Relaxed structures: CuBC4N4

In CuBC4N4, one Cu atom in 4 was replaced by Se or Pb. All runs used one cell of 40 atoms, in which the atoms and the lattice relaxed.

Se substituting for Cu in CuBC4N4 (P-43m), 1 in 4, spin-polarized, relaxed in PBEsol:
40
Lattice="-5.3696 5.5733 -5.4319 5.5404 -5.4467 -5.4761 -5.546 -5.5789 5.6027" pbc="T T T"
C -1.902 -2.015 -8.723
B -2.875 -2.87 -7.822
C -1.926 -3.772 -6.939
N 1.162 -1.018 -6.641
N -1.129 -4.406 -6.385
Cu 0.02 0.021 -5.499
Se -5.348 4.588 -5.099
N 1.274 -4.367 -4.378
N -1.063 -6.546 -4.28
N -4.091 -4.122 -4.284
N -1.081 -1.043 -4.344
N -4.304 1.27 -4.322
N -6.668 3.995 -3.909
C 2.023 -3.687 -3.811
C -3.655 2.026 -3.725
C -1.836 -7.134 -3.645
C -3.472 -3.466 -3.553
C -1.698 -1.648 -3.568
B -7.909 -2.792 -2.79
B -2.765 -8.028 -2.726
B -2.59 -2.546 -2.615
C -1.803 -8.888 -1.821
C -3.702 -7.164 -1.786
C -7.044 -3.725 -1.848
C -8.768 -1.86 -1.846
C -1.698 -3.486 -1.701
C -3.552 -1.675 -1.705
C 1.622 -7.429 -1.559
N -1.051 -9.487 -1.171
N -6.499 -4.423 -1.098
N -9.369 -1.168 -1.134
N 1.014 -6.612 -1.006
N -1.094 -4.231 -1.045
N -4.3 -1.088 -1.04
Cu -0.058 -5.425 0.036
Cu -5.446 -0.043 0.088
N -1.108 -6.605 1.115
N -4.496 -4.492 1.313
C -1.676 -7.401 1.737
C -3.916 -3.871 2.103

Se substituting for Cu in CuBC4N4 (P-43m), 1 in 4, spin-polarized, relaxed in HSE06:
40
Lattice="-5.4309 5.5987 -5.4862 5.5717 -5.57 -5.6004 -5.5962 -5.6218 5.6279" pbc="T T T"
C -1.968 -3.86 -7.129
N -1.198 -4.488 -6.557
Cu 0.046 -0.024 -5.568
Se -5.542 4.513 -5.362
N 1.325 -4.451 -4.486
N -1.13 -6.698 -4.371
N -1.095 -1.118 -4.361
N -4.307 1.295 -4.364
N -4.264 -4.107 -4.235
N -6.836 4.013 -4.063
C 2.074 -3.789 -3.922
C -7.107 -1.931 -3.795
C -1.876 -7.298 -3.738
C -3.676 2.024 -3.742
C -3.571 -3.485 -3.563
C -1.722 -1.715 -3.607
B -7.988 -2.903 -2.912
B -2.81 -8.199 -2.822
B -2.63 -2.602 -2.653
B 2.502 -8.566 -2.529
C -1.869 -9.073 -1.905
C -3.74 -7.318 -1.882
C -7.127 -3.819 -1.946
C -1.735 -3.565 -1.759
C 1.653 -7.543 -1.679
C -3.558 -1.708 -1.722
N -1.162 -9.687 -1.24
N -6.573 -4.487 -1.196
N -4.394 -6.729 -1.145
N 1.083 -6.735 -1.099
N -1.116 -4.292 -1.122
N -4.29 -1.115 -1.067
Cu -0.005 -5.499 0.003
Cu -5.499 -0.036 0.086
N -1.092 -6.741 1.099
N -4.512 -4.519 1.329
C -3.949 -3.889 2.104
C -2.118 -2.144 2.128
C -3.468 -7.579 3.485
N -4.127 -6.913 4.146

Pb substituting for Cu in CuBC4N4 (P-43m), 1 in 4, spin-polarized, relaxed in PBEsol:
40
Lattice="-5.098 5.4357 -5.4939 5.4802 -5.4354 -5.8758 -5.4793 -5.4348 5.8761" pbc="T T T"
N -0.845 -1.248 -9.233
C -1.638 -1.951 -8.76
B -2.691 -2.869 -8.035
C -1.838 -3.853 -7.142
N -4.083 -1.043 -6.554
Cu 0.185 -0.069 -5.679
N 1.469 -4.537 -4.78
N -1.006 -1.101 -4.568
N -0.88 -6.589 -4.41
N -4.082 1.319 -4.334
C 2.213 -3.851 -4.214
N -4.341 -4.071 -4.133
C -6.647 -1.87 -3.8
C -1.664 -1.657 -3.788
C -1.65 -7.067 -3.681
C -3.547 -3.421 -3.585
C -3.48 2.025 -3.634
B -2.544 -2.501 -2.77
B -2.564 -7.932 -2.713
N 1.209 -1.253 -2.123
C -1.564 -8.856 -1.898
C -6.712 -3.698 -1.86
C -1.629 -3.417 -1.852
C -3.454 -1.635 -1.8
C 1.539 -7.311 -1.675
C -3.443 -7.088 -1.696
N -0.773 -9.507 -1.348
N -1.027 -4.123 -1.151
N -4.224 -1.156 -1.071
N -6.216 -4.356 -1.044
N -4.101 -6.532 -0.916
N -6.571 0.898 -0.702
Cu -0.005 -5.254 0.006
Pb -0.01 -0.625 0.006
Cu -5.291 -0.206 0.196
N -1.025 -6.474 1.078
N -4.373 -4.357 1.441
C -3.877 -3.701 2.259
B -2.417 -8.302 2.558
C -3.473 -7.387 3.282

Pb substituting for Cu in CuBC4N4 (P-43m), 1 in 4, spin-polarized, relaxed in r2SCAN:
40
Lattice="-5.0601 5.4338 -5.5383 5.4545 -5.4335 -5.9372 -5.4547 -5.434 5.9375" pbc="T T T"
N -0.761 -1.269 -9.247
C -1.57 -1.951 -8.79
B -2.658 -2.853 -8.088
C -1.846 -3.861 -7.178
N -1.131 -4.557 -6.603
N -4.035 -1.017 -6.614
Cu 0.188 -0.044 -5.731
Cu -5.063 0.223 -5.531
N 1.512 -4.555 -4.865
N -1.036 -1.091 -4.629
N -0.845 -6.612 -4.399
C 2.228 -3.86 -4.289
N -4.041 1.343 -4.329
N -4.339 -4.104 -4.173
C -1.685 -1.654 -3.856
C -6.605 -1.849 -3.837
C -1.6 -7.078 -3.659
C -3.552 -3.447 -3.642
C -3.44 2.021 -3.613
B -2.555 -2.509 -2.835
B -2.517 -7.94 -2.686
C 1.954 -1.95 -2.677
N 1.148 -1.265 -2.221
C -1.518 -8.876 -1.879
C -6.675 -3.667 -1.88
C -1.629 -3.413 -1.908
C -3.473 -1.649 -1.862
C 1.536 -7.281 -1.69
C -3.388 -7.086 -1.665
N -0.73 -9.533 -1.35
N -1.027 -4.09 -1.192
N -6.187 -4.31 -1.058
N -4.229 -1.184 -1.123
N -4.039 -6.524 -0.894
Pb -0.005 -0.717 0.005
Cu -5.265 -0.246 0.206
N -1.032 -6.453 1.089
N -4.346 -4.307 1.469
C -3.855 -3.664 2.29
B -2.413 -8.287 2.559
